Relaxed structures: NaGdO2

Films of NaGdO2 with (001) faces were cut to different thicknesses. Each has the bulk's composition, and bare surfaces. The in-plane lattice was held at the bulk's, and all atoms relaxed.

The (001) surface of NaGdO2 (I41/amd), 5.3 Å film, spin-polarized, relaxed in PBE (VASP):
8
Lattice="4.6797 0 0 0 4.6797 0 0 0 16.2938" pbc="T T F"
O 2.34 0 6.628
Gd 0 0 6.868
Na 2.34 2.34 6.923
O 0 2.34 7.218
O 0 0 9.076
Na 2.34 0 9.371
Gd 0 2.34 9.426
O 2.34 2.34 9.666

The (001) surface of NaGdO2 (I41/amd), 8.0 Å film, spin-polarized, relaxed in PBE (VASP):
12
Lattice="4.6797 0 0 0 4.6797 0 0 0 18.9495" pbc="T T F"
O 2.34 0 6.614
Na 2.34 2.34 6.664
Gd 0 0 6.881
O 0 2.34 7.154
O 0 0 9.089
Na 2.34 0 9.475
Gd 0 2.34 9.475
O 2.34 2.34 9.861
O 0 2.34 11.796
Gd 2.34 2.34 12.069
Na 0 0 12.285
O 2.34 0 12.335

The (001) surface of NaGdO2 (I41/amd), 10.6 Å film, spin-polarized, relaxed in PBE (VASP):
16
Lattice="4.6797 0 0 0 4.6797 0 0 0 21.6053" pbc="T T F"
O 2.34 0 6.629
Na 2.34 2.34 6.688
Gd 0 0 6.852
O 0 2.34 7.124
O 0 0 9.059
Na 2.34 0 9.24
Gd 0 2.34 9.472
O 2.34 2.34 9.815
O 0 2.34 11.79
Gd 2.34 2.34 12.133
Na 0 0 12.366
O 2.34 0 12.546
O 2.34 2.34 14.481
Gd 2.34 0 14.753
Na 0 2.34 14.917
O 0 0 14.976
